Relaxed structures: CaTi2Ir2

In CaTi2Ir2, every Ca atom was replaced by Ba or Eu. Each began in the structure of CaTi2Ir2, and the atoms and the lattice relaxed within its symmetry.

CaTi2Ir2 (I4/mmm), relaxed in PBEsol (our DFT code):
{"group": "I4/mmm", "cell": {"a": 4.195, "c": 10.787}, "sites": [["Ca", "2a", 0, 0, 0], ["Ir", "4e", 0, 0, 0.38], ["Ti", "4d", 0, 0.5, 0.25]]}

CaTi2Ir2 (I4/mmm), relaxed in HSE12s (our DFT code):
{"group": "I4/mmm", "cell": {"a": 4.206, "c": 10.856}, "sites": [["Ca", "2a", 0, 0, 0], ["Ir", "4e", 0, 0, 0.3797], ["Ti", "4d", 0, 0.5, 0.25]]}

BaTi2Ir2 (I4/mmm), relaxed in PBEsol (our DFT code):
{"group": "I4/mmm", "cell": {"a": 4.297, "c": 11.084}, "sites": [["Ba", "2a", 0, 0, 0], ["Ir", "4e", 0, 0, 0.3733], ["Ti", "4d", 0, 0.5, 0.25]]}

BaTi2Ir2 (I4/mmm), relaxed in r2SCAN (our DFT code):
{"group": "I4/mmm", "cell": {"a": 4.311, "c": 11.454}, "sites": [["Ba", "2a", 0, 0, 0], ["Ir", "4e", 0, 0, 0.3698], ["Ti", "4d", 0, 0.5, 0.25]]}

BaTi2Ir2 (I4/mmm), relaxed in HSE06 (our DFT code):
{"group": "I4/mmm", "cell": {"a": 4.275, "c": 11.541}, "sites": [["Ba", "2a", 0, 0, 0], ["Ir", "4e", 0, 0, 0.3697], ["Ti", "4d", 0, 0.5, 0.25]]}

BaTi2Ir2 (I4/mmm), relaxed in HSE12s (our DFT code):
{"group": "I4/mmm", "cell": {"a": 4.259, "c": 11.647}, "sites": [["Ba", "2a", 0, 0, 0], ["Ir", "4e", 0, 0, 0.3683], ["Ti", "4d", 0, 0.5, 0.25]]}

BaTi2Ir2 (I4/mmm), relaxed in optB88-vdW (CP2K):
{"group": "I4/mmm", "cell": {"a": 4.341, "c": 11.475}, "sites": [["Ba", "2a", 0, 0, 0], ["Ir", "4e", 0, 0, 0.3689], ["Ti", "4d", 0, 0.5, 0.25]]}

EuTi2Ir2 (I4/mmm), spin-polarized, relaxed in r2SCAN (our DFT code):
{"group": "I4/mmm", "cell": {"a": 4.256, "c": 10.89}, "sites": [["Eu", "2a", 0, 0, 0], ["Ir", "4e", 0, 0, 0.3787], ["Ti", "4d", 0, 0.5, 0.25]]}

EuTi2Ir2 (I4/mmm), spin-polarized, relaxed in HSE06 (our DFT code):
{"group": "I4/mmm", "cell": {"a": 4.249, "c": 10.95}, "sites": [["Eu", "2a", 0, 0, 0], ["Ir", "4e", 0, 0, 0.3779], ["Ti", "4d", 0, 0.5, 0.25]]}

EuTi2Ir2 (I4/mmm), spin-polarized, relaxed in HSE12s (our DFT code):
{"group": "I4/mmm", "cell": {"a": 4.244, "c": 10.985}, "sites": [["Eu", "2a", 0, 0, 0], ["Ir", "4e", 0, 0, 0.377], ["Ti", "4d", 0, 0.5, 0.25]]}

EuTi2Ir2 (I4/mmm), held on the lattice of CaTi2Ir2, spin-polarized, relaxed in PBEsol (our DFT code):
{"group": "I4/mmm", "cell": {"a": 4.195, "c": 10.787}, "sites": [["Eu", "2a", 0, 0, 0], ["Ir", "4e", 0, 0, 0.3794], ["Ti", "4d", 0, 0.5, 0.25]]}

EuTi2Ir2 (I4/mmm), held on the lattice of CaTi2Ir2, spin-polarized, relaxed in r2SCAN (our DFT code):
{"group": "I4/mmm", "cell": {"a": 4.227, "c": 10.846}, "sites": [["Eu", "2a", 0, 0, 0], ["Ir", "4e", 0, 0, 0.3791], ["Ti", "4d", 0, 0.5, 0.25]]}

EuTi2Ir2 (I4/mmm), held on the lattice of CaTi2Ir2, spin-polarized, relaxed in HSE06 (our DFT code):
{"group": "I4/mmm", "cell": {"a": 4.213, "c": 10.854}, "sites": [["Eu", "2a", 0, 0, 0], ["Ir", "4e", 0, 0, 0.3787], ["Ti", "4d", 0, 0.5, 0.25]]}

EuTi2Ir2 (I4/mmm), held on the lattice of CaTi2Ir2, spin-polarized, relaxed in HSE12s (our DFT code):
{"group": "I4/mmm", "cell": {"a": 4.207, "c": 10.852}, "sites": [["Eu", "2a", 0, 0, 0], ["Ir", "4e", 0, 0, 0.378], ["Ti", "4d", 0, 0.5, 0.25]]}
